Relaxed structures: HfWO4

Films of HfWO4 with (010) faces were cut to different thicknesses. Each has the bulk's composition, and bare surfaces. Indices refer to the conventional cell of the ordered crystal (Cmmm). On the tetragonal axes of the simpler crystal in which Hf and W aren't told apart, (010) is of the type {110}. The in-plane lattice was held at the bulk's, and all atoms relaxed.

HfWO4 (Cmmm), relaxed in PBE:
{"group": "Cmmm", "cell": {"a": 6.827, "b": 7.001, "c": 3.067}, "sites": [["Hf", "2a", 0, 0, 0], ["O", "4h", 0.205, 0, 0.5], ["O", "4i", 0, 0.302, 0], ["W", "2c", 0, 0.5, 0.5]]}

The (010) surface of HfWO4 (Cmmm), 3.5 Å film, relaxed in PBE:
6
Lattice="3.0669 0 0 0 6.8272 0 0 0 15.7614" pbc="T T F"
O 0 0 6.66
W 1.533 0 7.881
O 1.533 2.057 7.881
Hf 0 3.414 7.881
O 1.533 4.77 7.881
O 0 0 9.102

The (010) surface of HfWO4 (Cmmm), 7.0 Å film, relaxed in PBE:
12
Lattice="3.0669 0 0 0 6.8272 0 0 0 19.2589" pbc="T T F"
O 0 0 6.487
W 1.533 0 7.599
O 1.533 2.09 7.756
O 1.533 4.737 7.756
Hf 0 3.414 8.189
O 0 0 9.094
O 0 3.414 10.165
Hf 0 0 11.07
O 1.533 1.324 11.503
O 1.533 5.504 11.503
W 1.533 3.414 11.66
O 0 3.414 12.772

The (010) surface of HfWO4 (Cmmm), 10.5 Å film, relaxed in PBE:
18
Lattice="3.0669 0 0 0 6.8272 0 0 0 22.7564" pbc="T T F"
O 0 0 6.627
O 1.533 2.076 7.713
O 1.533 4.752 7.713
W 1.533 0 7.753
Hf 0 3.414 8.016
O 0 0 9.201
O 0 3.414 9.961
Hf 0 0 11.378
O 1.533 1.389 11.378
W 1.533 3.414 11.378
O 1.533 5.438 11.378
O 0 3.414 12.796
O 0 0 13.556
Hf 0 3.414 14.741
W 1.533 0 15.004
O 1.533 2.076 15.044
O 1.533 4.752 15.044
O 0 0 16.13

The (010) surface of HfWO4 (Cmmm), 14.0 Å film, relaxed in PBE:
24
Lattice="3.0669 0 0 0 6.8272 0 0 0 26.2539" pbc="T T F"
O 0 0 6.55
W 1.533 0 7.675
O 1.533 2.082 7.719
O 1.533 4.745 7.719
Hf 0 3.414 8.085
O 0 0 9.12
O 0 3.414 10.033
Hf 0 0 11.249
O 1.533 1.4 11.341
O 1.533 5.428 11.341
W 1.533 3.414 11.498
O 0 3.414 12.873
O 0 0 13.381
W 1.533 0 14.756
O 1.533 2.014 14.913
O 1.533 4.813 14.913
Hf 0 3.414 15.005
O 0 0 16.221
O 0 3.414 17.134
Hf 0 0 18.169
O 1.533 1.332 18.535
O 1.533 5.495 18.535
W 1.533 3.414 18.579
O 0 3.414 19.704
